Monoclinic VMn2P12 from first principles

The starting structure is that of MoMn2P12 (C2/c), with Mo replaced by V.

VASP relaxed the atoms and the lattice in PBE, with PBE PAW potentials (P, V_pv, Mn_pv), a 520 eV cutoff, Gaussian smearing of 0.1 eV and 5×5×3 k-points along the computed cell's own vectors. The spins are collinear and spin–orbit coupling is left out, so no moment has an orbital part. An atom's moment is the part within a sphere round it, so the atoms' moments needn't add up to the cell's. In a test, such moments on V to Ni lay typically 0.2 to 0.4 μB from measured ordered moments. In a test, a search of spin orders like the one below ended with antiparallel spins for three in four known antiferromagnets, and with parallel ones for seven in eight ferromagnets.

Computing times, on virtual CPUs of a shared Intel Xeon server
Method | k-points | Work | Runs | Total CPU time
PBE (VASP) | 5×5×3 | 1 cell of 30 atoms, relaxed | 3 | 5.4 h
A total includes any relaxation, mostly from another method's geometry, and further runs for band edges, spin states, other properties or references, whose cells and meshes can differ.

The PBE formation energy is against the pure elements, each relaxed by the same method, and has no fitted corrections. In a test on known compounds, such values lay typically 0.05 eV per atom from measured enthalpies, and over 0.18 in one case of ten. It doesn't show whether the crystal is stable against other compounds.

The crystal is monoclinic (C2/c). Its 30-atom cell in fractional coordinates:
a, b, c = 8.463, 8.463, 10.552 Å; α, β, γ = 113.81°, 113.81°, 39.64°
P 0.9497 0.5963 0.9239
P 0.4037 0.0503 0.5761
P 0.0503 0.4037 0.0761
P 0.5963 0.9497 0.4239
P 0.2996 0.5803 0.8328
P 0.4197 0.7004 0.6672
P 0.3298 0.974 0.2408
P 0.026 0.6702 0.2592
P 0.6702 0.026 0.7592
P 0.974 0.3298 0.7408
P 0.9229 0.0105 0.0744
P 0.9895 0.0771 0.4256
P 0.0771 0.9895 0.9256
P 0.0105 0.9229 0.5744
P 0.4359 0.3331 0.4967
P 0.6669 0.5641 0.0033
P 0.5641 0.6669 0.5033
P 0.3331 0.4359 0.9967
P 0.6482 0.9966 0.1654
P 0.0034 0.3518 0.3346
P 0.3518 0.0034 0.8346
P 0.9966 0.6482 0.6654
P 0.5803 0.2996 0.3328
P 0.7004 0.4197 0.1672
V 0.694 0.306 0.75
V 0.306 0.694 0.25
Mn 0.9899 0.3726 0.5458
Mn 0.6274 0.0101 0.9542
Mn 0.0101 0.6274 0.4542
Mn 0.3726 0.9899 0.0458

Spin moments in μB, in the same order of atoms:
PBE: 0.00 0.00 0.00 0.00 −0.01 −0.01 −0.02 −0.02 −0.02 −0.02 −0.01 −0.01 −0.01 −0.01 −0.02 −0.02 −0.02 −0.02 0.00 0.00 0.00 0.00 −0.01 −0.01 0.76 0.76 0.13 0.13 0.13 0.13

Net spin moment of the 30-atom cell: PBE gives 1.99 μB
Formation energy: PBE gives −0.371 eV/atom
Volume: PBE gives 14.52 Å³ per atom

In PBE the state given has parallel spins, and no gap or one of under 0.1 eV. Its spins started with sizes of 2.5 μB on V and 4 μB on Mn. The crystal was first relaxed from a start with parallel spins, and one other pattern of signs was then tried at that geometry. The first state is the one given. The other had antiparallel spins that cancel, and lay 10 meV per atom of V above it. So small a difference leaves the true order open. The relaxation kept the symmetry of the atoms and their starting spins. Any distortions of under 0.02 Å were then averaged out.